Relaxed structures: Ta2F

One point defect at a time was put into Ta2F: F vacancy; Ta vacancy; F interstitial. The perfect cell has 36 atoms. Its lattice was held, and the atoms relaxed.

Ta2F (Fmmm), relaxed in PBEsol:
{"group": "Fmmm", "cell": {"a": 3.328, "b": 4.319, "c": 13.095}, "sites": [["F", "4a", 0, 0, 0], ["Ta", "8i", 0, 0, 0.1577]]}

A neutral F vacancy in Ta2F (Fmmm), 36-atom cell, relaxed in PBEsol:
{"group": "Immm", "cell": {"a": 8.638, "b": 9.983, "c": 13.095}, "sites": [["F", "2b", 0, 0.5, 0.5], ["F", "4f", 0.2478, 0, 0.5], ["F", "4g", 0, 0.3359, 0], ["F", "4h", 0, 0.1609, 0.5], ["F", "8n", 0.2413, 0.3249, 0.5], ["Ta", "4i", 0, 0, 0.1792], ["Ta", "4j", 0, 0.5, 0.3431], ["Ta", "8l", 0, 0.1703, 0.3431], ["Ta", "8l", 0, 0.3328, 0.1575], ["Ta", "8m", 0.2468, 0.5, 0.1572], ["Ta", "16o", 0.2487, 0.1646, 0.1571]]}

A neutral Ta vacancy in Ta2F (Fmmm), 36-atom cell, relaxed in PBEsol:
{"group": "Imm2", "cell": {"a": 8.638, "b": 9.983, "c": 13.095}, "sites": [["F", "2a", 0, 0, 0.7593], ["F", "2b", 0, 0.5, 0.2504], ["F", "4c", 0.2469, 0, 0.2449], ["F", "4d", 0, 0.169, 0.2547], ["F", "4d", 0, 0.3314, 0.7513], ["F", "8e", 0.2432, 0.1625, 0.7452], ["Ta", "2a", 0, 0, 0.9066], ["Ta", "2b", 0, 0.5, 0.0933], ["Ta", "2b", 0, 0.5, 0.4095], ["Ta", "4c", 0.2439, 0.5, 0.8996], ["Ta", "4c", 0.2451, 0, 0.0838], ["Ta", "4d", 0, 0.1585, 0.4353], ["Ta", "4d", 0, 0.1725, 0.1008], ["Ta", "4d", 0, 0.3332, 0.9123], ["Ta", "4d", 0, 0.343, 0.5975], ["Ta", "8e", 0.2467, 0.1648, 0.5835], ["Ta", "8e", 0.2498, 0.3321, 0.4034]]}

A neutral F interstitial in Ta2F (Fmmm), 36-atom cell, relaxed in PBEsol:
37
Lattice="8.4218 0 1.9204 2.7553 -4.9916 7.3437 -2.7553 -4.9916 -7.3437" pbc="T T T"
Ta 0.969 -4.992 -4.374
Ta 5.212 -4.993 -3.406
Ta 0.441 -6.655 -2.063
Ta 0.478 -3.319 -2.014
Ta 2.548 -8.285 -1.515
Ta 2.548 -5.026 -1.515
Ta 2.555 -1.664 -1.542
Ta 4.686 -6.655 -1.095
Ta 4.631 -3.32 -1.067
Ta 6.767 -4.82 -0.586
Ta 6.758 -1.664 -0.551
F 0.084 -6.655 0.016
F 0.046 -3.284 0.009
F 0.046 -0.044 0.009
F 6.529 -6.655 0.443
F 2.094 -8.328 0.475
F 2.094 -4.983 0.475
F 2.093 -1.664 0.486
F 4.103 -6.655 0.933
F 4.143 -3.284 0.943
F 4.143 -0.044 0.943
F 6.303 -1.664 1.45
F 6.297 -8.707 1.475
F 6.297 -4.604 1.475
Ta 1.636 -8.288 2.488
Ta 1.636 -5.023 2.488
Ta 1.633 -1.664 2.503
Ta 3.776 -6.655 2.951
Ta 3.724 -3.327 2.97
Ta 5.846 -8.365 3.451
Ta 5.846 -4.946 3.451
Ta 5.844 -1.664 3.46
Ta 7.928 -6.655 3.898
Ta 7.967 -3.326 3.937
Ta 3.233 -5 5.33
Ta 7.386 -5 6.277
Ta 9.522 -3.5 6.758
